CoNiAl2O6 (R3)

This crystal was derived from CoAlO3 (P1) by replacing 50% of the Co by Ni in an ordered pattern.

We optimised the atoms and lattice with plane-wave PBEsol in VASP, keeping the symmetry. For comparison we relaxed it with the machine-learned potential PET-OMat-S.

Computing times, on virtual CPUs of a shared server
Method | k-points | One run
PBEsol (VASP) | 8×8×8 | 4.1 min on 8 CPUs
PET-OMat-S | n/a | under 1 s on 1 CPU
One run is the wall time to compute the 10-atom cell from scratch, at fixed geometry with those k-points, plus any analysis of its bands, orbitals and charges, which differs between methods.

PBEsol often misses the gap of magnetic compounds like this one. The spins were started parallel, and another order may lie lower.

The crystal is trigonal (R3). Its primitive cell in extended XYZ format, in Å:
10
Lattice="2.3619 1.5326 -4.279 -0.0017 -2.66 -4.3774 -2.4517 1.4818 -4.2462" pbc="T T T"
O -0.989 -1.288 -5.417
O 0.683 -1.266 -7.544
O 1.681 0.043 -5.399
O -1.697 0.305 -7.483
O -0.807 1.688 -5.336
O 0.855 1.579 -7.467
Al -0.078 0.303 -11.021
Al -0.013 0.052 -1.904
Ni -0.032 0.123 -4.488
Co -0.06 0.232 -8.455

Al has 6 O at 1.85 to 1.97 Å; Co has 6 O at 1.90 Å; Ni has 6 O at 1.94 to 1.97 Å.

Property | PBEsol | PET-OMat-S
Formation energy (eV/atom) | −1.993 | n/a
Spin moment per atom (μB) | 0.10 | n/a
Volume per atom (Å³) | 8.64 | 9.06
Bulk modulus (GPa) | n/a | 201

It has no band gap in PBEsol.

At 0 K, PET-OMat-S finds no imaginary vibration in a supercell of 80 atoms.